Crystal record: Ni2SiO5 (Cmc21)

The starting structure is that of Bi2GeO5 (Cmc21), with Bi replaced by Ni, and Ge replaced by Si.

VASP relaxed the atoms and the lattice in PBE+U, with PBE PAW potentials (O, Si, Ni_pv), a 520 eV cutoff, Gaussian smearing of 0.05 eV, U = 6.2 eV on Ni d and 5×5×4 k-points along the computed cell's own vectors. r2SCAN was run once at that geometry, with no U, from the same starting spins. The spins are collinear and spin–orbit coupling is left out, so no moment has an orbital part. An atom's moment is the part within a sphere round it, so the atoms' moments needn't add up to the cell's. In a test, such moments on V to Ni lay typically 0.2 to 0.4 μB from measured ordered moments. In a test, a search of spin orders like the one below ended with antiparallel spins for three in four known antiferromagnets, and with parallel ones for seven in eight ferromagnets.

Computing times, on virtual CPUs of a shared Intel Xeon server
Method | k-points | Work | Runs | Total CPU time
PBE+U (VASP) | 5×5×4 | 1 cell of 16 atoms, relaxed | 14 | 8.6 h
r2SCAN (VASP) | 5×5×4 | 1 cell of 16 atoms, fixed geometry | 1 | 4.1 h
A total includes any relaxation, mostly from another method's geometry, and further runs for band edges, spin states, other properties or references, whose cells and meshes can differ.

In a metal, r2SCAN tends to overstate moments. The PBE+U formation energy is against the pure elements, each relaxed by the same method but with no U on Ni. It includes the fitted corrections of Wang et al. (2021) that the Materials Project uses: −0.687 eV for each O and −2.541 eV for each Ni. In a test on known compounds, such values lay typically 0.05 eV per atom from measured enthalpies, and over 0.18 in one case of ten. It doesn't show whether the crystal is stable against other compounds.

The crystal is orthorhombic (Cmc21). Its 16-atom cell in extended XYZ format, in Å:
16
Lattice="7.1712 -2.5133 0 7.1712 2.5133 0 0 0 5.1975" pbc="T T T"
O 3.549 -0.678 2.565
O 10.794 0.678 5.164
O 3.549 0.678 5.164
O 10.794 -0.678 2.565
O 5.849 -1.951 1.989
O 8.493 1.951 4.588
O 7.171 0.027 3.174
O 7.171 -0.027 0.575
O 8.493 -1.951 1.989
O 5.849 1.951 4.588
Si 7.171 -0.994 1.889
Si 7.171 0.994 4.488
Ni 11.825 0.625 3.54
Ni 2.517 -0.625 0.941
Ni 11.825 -0.625 0.941
Ni 2.517 0.625 3.54

Spin moments in μB, in the same order of atoms:
PBE+U: −0.40 −0.40 −0.40 −0.40 −0.05 −0.05 0.00 0.00 −0.05 −0.05 0.01 0.01 1.49 1.49 1.49 1.49
r2SCAN: −0.18 −0.18 −0.18 −0.18 0.03 0.03 0.01 0.01 0.03 0.03 0.01 0.01 1.11 1.11 1.11 1.11

Property | Method and value
Net spin moment of the 16-atom cell | PBE+U gives 4.00 μB, r2SCAN gives 4.00 μB
Formation energy | PBE+U gives −1.667 eV/atom
Volume | PBE+U gives 11.71 Å³ per atom

In PBE+U the state given has antiparallel spins that don't cancel, and no gap or one of under 0.1 eV. Its spins started with sizes of 3 μB on Ni. The crystal was first relaxed from a start with parallel spins, and two other patterns of signs were then tried at that geometry. The first state is the one given. The nearest other had antiparallel spins that cancel, and lay 102 meV per atom of Ni above it. An order that wasn't tried may lie lower. The relaxation kept the symmetry of the atoms and their starting spins. Any distortions of under 0.02 Å were then averaged out.